Relaxed structures: Pt4Se7Te

Sheets with different numbers of (100) layers were taken from layered Pt4Se7Te, stacked as in the bulk. Indices refer to the conventional cell of the ordered crystal (Cm). On the hexagonal axes of the simpler crystal in which Se and Te aren't told apart, (100) is of the type {0001}. Each sheet stands free in vacuum, and its atoms and in-plane lattice relaxed.

Pt4Se7Te (Cm), relaxed in r2SCAN+rVV10 (VASP) (doubtful: it relaxed to a cell whose proportions differ from the given one's by over 8%):
{"group": "Cm", "cell": {"a": 22.004, "b": 3.778, "c": 6.538, "beta": 107.15}, "sites": [["Pt", "2a", 0.2531, 0, 0.2571], ["Pt", "2a", 0.2536, 0.5, 0.7497], ["Pt", "2a", 0.497, 0.5, 0.9971], ["Pt", "2a", 0.4983, 0, 0.498], ["Se", "2a", 0.058, 0.5, 0.8933], ["Se", "2a", 0.0589, 0, 0.3895], ["Se", "2a", 0.1927, 0.5, 0.3609], ["Se", "2a", 0.3129, 0.5, 0.1452], ["Se", "2a", 0.3178, 0, 0.6516], ["Se", "2a", 0.4366, 0, 0.1052], ["Se", "2a", 0.4369, 0.5, 0.6021], ["Te", "2a", 0.1842, 0, 0.8503]]}

A sheet of Pt4Se7Te (Cm), 1 layer, relaxed in PBE+D3(BJ) (VASP):
12
Lattice="6.5295 0 0 0 3.7735 0 0 0 20.5417" pbc="T T F"
Se 2.19 0 6.401
Se 5.426 1.887 6.393
Pt 6.526 0 7.687
Pt 3.265 1.887 7.715
Se 4.365 0 8.981
Se 1.071 1.887 8.962
Te 2.177 0 11.334
Se 5.427 1.887 11.501
Pt 6.493 0 12.766
Pt 3.289 1.887 12.781
Se 1.085 1.887 14.046
Se 4.341 0 14.156

A sheet of Pt4Se7Te (Cm), 2 layers, relaxed in PBE+D3(BJ) (VASP):
24
Lattice="6.5643 0 0 0 3.7919 0 0 0 30.2464" pbc="T T F"
Se 2.207 0 6.398
Se 5.462 1.896 6.391
Pt 0.002 0 7.675
Pt 3.288 1.896 7.702
Se 1.083 1.896 8.939
Se 4.393 0 8.958
Te 2.188 0 11.255
Se 5.458 1.896 11.416
Pt 6.529 0 12.687
Pt 3.305 1.896 12.704
Se 1.089 1.896 13.942
Se 4.367 0 14.041
Se 2.158 0 16.217
Se 5.461 1.896 16.224
Pt 6.546 0 17.508
Pt 3.26 1.896 17.483
Se 4.341 0 18.755
Se 1.087 1.896 18.773
Te 5.449 1.896 21.058
Se 2.152 0 21.216
Pt 0.004 0 22.489
Pt 3.223 1.896 22.472
Se 4.349 0 23.744
Se 1.062 1.896 23.853
